Relaxed structures: W2MoS4Te2

One point defect at a time was put into a sheet of W2MoS4Te2: S vacancy (site 4 of 4); Te-on-S antisite (site 4 of 4); Mo-on-Te antisite (next to 1 Mo and 2 W). The perfect cell has 27 atoms. Its lattice was held, and the atoms relaxed.

A sheet of W2MoS4Te2, relaxed in r2SCAN (VASP):
27
Lattice="7.4351 6.4888 0 -9.3194 3.2455 0 0 0 16.5474" pbc="T T F"
S -2.504 2.882 6.501
S -3.132 6.127 6.501
S 5.56 6.126 6.501
S 0.629 1.805 6.609
S -5.602 3.965 6.632
S 3.09 3.964 6.632
S 0.001 5.05 6.609
S 2.462 7.209 6.632
S -0.627 8.294 6.609
W -3.069 1.089 8.051
Mo -6.203 2.166 8.143
W -0.675 3.236 8.055
W -3.697 4.334 8.051
Mo -6.831 5.41 8.143
Mo 1.861 5.41 8.143
W -1.303 6.48 8.055
W 7.388 6.48 8.055
W -4.325 7.579 8.051
S -2.494 2.884 9.563
S -3.122 6.128 9.563
S 5.569 6.128 9.563
Te 0.543 1.788 10
Te -5.513 3.982 10.031
Te 3.179 3.982 10.031
Te -0.085 5.033 10
Te 2.551 7.226 10.031
Te -0.713 8.278 10

A sheet of W2MoS4Te2, relaxed in PBEsol (GPAW):
27
Lattice="7.3225 6.3946 0 -9.1798 3.2002 0 0 0 16.5474" pbc="T T F"
S -2.466 2.841 6.497
S -3.085 6.039 6.497
S 5.476 6.037 6.497
S 0.625 1.78 6.595
S -5.525 3.908 6.622
S 3.036 3.906 6.622
S 0.006 4.978 6.595
S 2.417 7.104 6.622
S -0.613 8.177 6.595
W -3.025 1.073 8.055
Mo -6.113 2.135 8.139
W -0.658 3.191 8.055
W -3.644 4.272 8.055
Mo -6.732 5.333 8.139
Mo 1.828 5.331 8.139
W -1.277 6.389 8.055
W 7.284 6.387 8.055
W -4.263 7.47 8.055
S -2.456 2.843 9.581
S -3.075 6.041 9.581
S 5.485 6.039 9.581
Te 0.539 1.763 10.008
Te -5.437 3.925 10.035
Te 3.124 3.923 10.035
Te -0.08 4.962 10.008
Te 2.505 7.121 10.035
Te -0.699 8.16 10.008

A neutral S vacancy (site 4 of 4) in a sheet of W2MoS4Te2, 27-atom cell, relaxed in r2SCAN (VASP):
26
Lattice="7.4351 6.4888 0 -9.3194 3.2455 0 0 0 16.5474" pbc="T T F"
S -2.439 2.857 6.51
S -3.131 6.127 6.463
S 5.61 6.173 6.51
S 3.039 3.927 6.642
S -5.663 3.981 6.642
S 0.013 4.983 6.617
S 2.466 7.21 6.65
S -0.641 8.361 6.617
W -3.694 4.34 8.025
W -1.307 6.48 8.028
W -4.32 7.574 8.025
W -0.031 0.049 8.092
W -3.042 1.094 8.058
Mo -6.221 2.182 8.143
W -0.639 3.188 8.092
Mo 1.85 5.388 8.143
Mo 2.434 2.154 8.171
S -3.12 6.129 9.525
S -2.484 2.908 9.56
S 5.588 6.109 9.56
Te 0.544 1.788 10.05
Te -5.516 3.998 10.021
Te 3.181 3.966 10.021
Te -0.107 5.025 9.992
Te 2.552 7.227 10.022
Te -0.736 8.277 9.992

A neutral S vacancy (site 4 of 4) in a sheet of W2MoS4Te2, 27-atom cell, relaxed in PBEsol (GPAW):
26
Lattice="7.3225 6.3946 0 -9.1798 3.2002 0 0 0 16.5474" pbc="T T F"
S -2.401 2.817 6.506
S -3.084 6.039 6.462
S 5.527 6.084 6.506
S -5.588 3.927 6.631
S 2.984 3.864 6.631
S 0.017 4.911 6.602
S 2.42 7.105 6.64
S -0.628 8.243 6.602
W -3.643 4.275 8.027
W -1.276 6.389 8.025
W -4.261 7.468 8.027
W -0.022 0.051 8.089
W -2.999 1.078 8.061
Mo -6.132 2.153 8.139
W -0.621 3.143 8.089
Mo 1.818 5.307 8.139
Mo 2.398 2.123 8.174
S -3.072 6.041 9.54
S -2.446 2.868 9.574
S 5.505 6.019 9.574
Te -5.437 3.938 10.026
Te 3.128 3.911 10.026
Te -0.101 4.954 9.998
Te 2.506 7.121 10.023
Te -0.722 8.159 9.998
Te 0.54 1.764 10.062

A neutral Te-on-S antisite (site 4 of 4) in a sheet of W2MoS4Te2, 27-atom cell, relaxed in r2SCAN (VASP):
27
Lattice="7.4351 6.4888 0 -9.3194 3.2455 0 0 0 16.5474" pbc="T T F"
Te 0.648 1.809 6.195
S -2.544 2.89 6.517
S -3.132 6.126 6.54
S 5.525 6.103 6.517
S -5.568 3.945 6.648
S 3.114 3.996 6.648
S -0.003 5.09 6.626
S -0.616 8.255 6.626
S 2.459 7.209 6.654
W -0.711 3.279 8.044
W -1.948 9.672 8.044
W -3.074 1.088 8.071
W -3.698 4.33 8.087
Mo -6.773 5.422 8.128
W -1.302 6.481 8.093
W -4.328 7.582 8.087
Mo -6.201 2.161 8.165
Mo 1.86 5.414 8.165
S -2.493 2.878 9.585
S -3.125 6.128 9.603
S 5.568 6.134 9.585
Te 0.55 1.79 9.908
Te -0.084 5.028 10.027
Te -0.714 8.283 10.027
Te -5.518 3.982 10.057
Te 3.174 3.98 10.057
Te 2.55 7.226 10.054

A neutral Te-on-S antisite (site 4 of 4) in a sheet of W2MoS4Te2, 27-atom cell, relaxed in PBEsol (GPAW):
27
Lattice="7.3225 6.3946 0 -9.1798 3.2002 0 0 0 16.5474" pbc="T T F"
Te 0.643 1.784 6.189
S -2.501 2.847 6.513
S -3.086 6.039 6.533
S 5.445 6.018 6.513
S -5.495 3.888 6.637
S 3.057 3.935 6.637
S 0.003 5.014 6.611
S 2.415 7.104 6.642
S -0.603 8.142 6.611
W -0.689 3.227 8.047
W -1.911 9.542 8.047
W -3.03 1.073 8.073
W -3.645 4.269 8.088
Mo -6.684 5.342 8.128
W -1.277 6.389 8.09
W -4.265 7.472 8.088
Mo -6.112 2.131 8.159
Mo 1.828 5.335 8.159
S -2.455 2.837 9.602
S -3.077 6.041 9.618
S 5.485 6.045 9.602
Te 0.545 1.765 9.932
Te -0.079 4.957 10.032
Te -0.7 8.165 10.032
Te -5.442 3.924 10.058
Te 3.119 3.921 10.058
Te 2.504 7.121 10.055

A neutral Mo-on-Te antisite (next to 1 Mo and 2 W) in a sheet of W2MoS4Te2, 27-atom cell, spin-polarized, relaxed in r2SCAN (VASP):
27
Lattice="7.4351 6.4888 0 -9.3194 3.2455 0 0 0 16.5474" pbc="T T F"
S 0.651 1.809 6.452
S -2.541 2.882 6.484
S 5.525 6.112 6.484
S 0.01 5.063 6.634
S -3.093 6.134 6.556
S 2.43 7.203 6.635
S -0.614 8.285 6.634
S -5.583 3.969 6.66
S 3.108 3.968 6.66
W -0.043 0.092 7.977
W -3.096 1.084 8.027
W -0.634 3.144 7.977
Mo 2.424 2.152 8.112
W -3.674 4.34 8.085
W -1.279 6.485 8.118
W -4.302 7.582 8.085
Mo -6.183 2.171 8.163
Mo 1.881 5.412 8.163
S -2.431 2.818 9.545
S 5.603 6.212 9.545
S -3.101 6.132 9.611
Mo 0.361 1.753 9.952
Te 3.149 3.934 10.041
Te -5.558 4.015 10.041
Te -0.027 4.882 10.034
Te 2.555 7.227 10.05
Te -0.716 8.44 10.034

A neutral Mo-on-Te antisite (next to 1 Mo and 2 W) in a sheet of W2MoS4Te2, 27-atom cell, spin-polarized, relaxed in PBEsol (GPAW):
27
Lattice="7.3225 6.3946 0 -9.1798 3.2002 0 0 0 16.5474" pbc="T T F"
S 0.647 1.784 6.432
S -2.504 2.848 6.476
S 5.443 6.016 6.476
S 0.02 5 6.616
S -3.047 6.046 6.559
S 2.388 7.098 6.62
S -0.592 8.161 6.616
S -5.508 3.922 6.661
S 3.057 3.899 6.661
W -0.031 0.087 7.968
W -3.047 1.069 8.024
W -0.615 3.106 7.968
Mo 2.364 2.117 8.123
W -3.618 4.274 8.095
W -1.248 6.395 8.119
W -4.238 7.477 8.095
Mo -6.088 2.141 8.158
Mo 1.854 5.335 8.158
S -2.378 2.766 9.564
S -3.054 6.045 9.632
S 5.53 6.139 9.564
Mo 0.292 1.716 9.952
Te 3.09 3.872 10.049
Te -5.487 3.959 10.049
Te -0.018 4.814 10.036
Te -0.697 8.32 10.036
Te 2.517 7.123 10.052
